Relaxed structures: Ru2Co3

The amount of Ni in Ru2Co3 was varied, by putting it in place of one Ru atom (site 4 of 4) in cells of 30 and 10 atoms. In each cell the atoms and the lattice relaxed.

Ru2Co3 (P3m1), spin-polarized, relaxed in r2SCAN:
{"group": "P3m1", "cell": {"a": 2.618, "c": 20.295}, "sites": [["Co", "1b", "1/3", "2/3", 0.4535], ["Co", "1b", "1/3", "2/3", 0.6444], ["Co", "1c", "2/3", "1/3", 0.1553], ["Co", "1c", "2/3", "1/3", 0.3591], ["Co", "1c", "2/3", "1/3", 0.5492], ["Co", "1c", "2/3", "1/3", 0.7392], ["Ru", "1b", "1/3", "2/3", 0.053], ["Ru", "1b", "1/3", "2/3", 0.2566], ["Ru", "1b", "1/3", "2/3", 0.8422], ["Ru", "1c", "2/3", "1/3", 0.9475]]}

Ru2Co3 (P3m1), spin-polarized, relaxed in HSE06 (doubtful):
{"group": "P3m1", "cell": {"a": 2.661, "c": 20.888}, "sites": [["Co", "1b", "1/3", "2/3", 0.4519], ["Co", "1b", "1/3", "2/3", 0.6455], ["Co", "1c", "2/3", "1/3", 0.1532], ["Co", "1c", "2/3", "1/3", 0.3594], ["Co", "1c", "2/3", "1/3", 0.553], ["Co", "1c", "2/3", "1/3", 0.7414], ["Ru", "1b", "1/3", "2/3", 0.0461], ["Ru", "1b", "1/3", "2/3", 0.2533], ["Ru", "1b", "1/3", "2/3", 0.8487], ["Ru", "1c", "2/3", "1/3", 0.9475]]}

Ni substituting for Ru (site 4 of 4) in Ru2Co3 (P3m1), 8.33% Ni, spin-polarized, relaxed in r2SCAN:
{"group": "P31m", "cell": {"a": 4.5, "c": 20.381}, "sites": [["Co", "1a", 0, 0, 0.1546], ["Co", "1a", 0, 0, 0.3593], ["Co", "1a", 0, 0, 0.5497], ["Co", "1a", 0, 0, 0.7402], ["Co", "2b", "1/3", "2/3", 0.154], ["Co", "2b", "1/3", "2/3", 0.3593], ["Co", "2b", "1/3", "2/3", 0.5503], ["Co", "2b", "1/3", "2/3", 0.7406], ["Co", "3c", 0, 0.3324, 0.6443], ["Co", "3c", 0, 0.3336, 0.4532], ["Ni", "1a", 0, 0, 0.9476], ["Ru", "2b", "1/3", "2/3", 0.9474], ["Ru", "3c", 0, 0.3283, 0.8421], ["Ru", "3c", 0, 0.3289, 0.0528], ["Ru", "3c", 0, 0.3339, 0.256]]}

Ni substituting for Ru (site 4 of 4) in Ru2Co3 (P3m1), 8.33% Ni, spin-polarized, relaxed in PBEsol:
{"group": "P31m", "cell": {"a": 4.469, "c": 20.123}, "sites": [["Co", "1a", 0, 0, 0.1558], ["Co", "1a", 0, 0, 0.3573], ["Co", "1a", 0, 0, 0.5485], ["Co", "1a", 0, 0, 0.7398], ["Co", "2b", "1/3", "2/3", 0.1558], ["Co", "2b", "1/3", "2/3", 0.3577], ["Co", "2b", "1/3", "2/3", 0.5487], ["Co", "2b", "1/3", "2/3", 0.7401], ["Co", "3c", 0, 0.6662, 0.6445], ["Co", "3c", 0, 0.6667, 0.453], ["Ni", "1a", 0, 0, 0.948], ["Ru", "2b", "1/3", "2/3", 0.948], ["Ru", "3c", 0, 0.6664, 0.2565], ["Ru", "3c", 0, 0.6704, 0.0547], ["Ru", "3c", 0, 0.6708, 0.8414]]}

Ni substituting for Ru (site 4 of 4) in Ru2Co3 (P3m1), 25% Ni, spin-polarized, relaxed in r2SCAN:
10
Lattice="2.582 0 0 -1.291 2.2361 0 0 0 20.2834" pbc="T T T"
Ru 0 1.491 1.02
Co 1.291 0.745 3.067
Ru 0 1.491 5.15
Co 1.291 0.745 7.268
Co 0 1.491 9.189
Co 1.291 0.745 11.18
Co 0 1.491 13.108
Co 1.291 0.745 15.081
Ru 0 1.491 17.133
Ni 1.291 0.745 19.221

Ni substituting for Ru (site 4 of 4) in Ru2Co3 (P3m1), 25% Ni, spin-polarized, relaxed in PBEsol:
10
Lattice="2.5663 0 0 -1.2832 2.2225 0 0 0 19.9774" pbc="T T T"
Ru 0 1.482 1.043
Co 1.283 0.741 3.051
Ru 0 1.482 5.085
Co 1.283 0.741 7.122
Co 0 1.482 9.05
Co 1.283 0.741 10.979
Co 0 1.482 12.915
Co 1.283 0.741 14.845
Ru 0 1.482 16.858
Ni 1.283 0.741 18.94
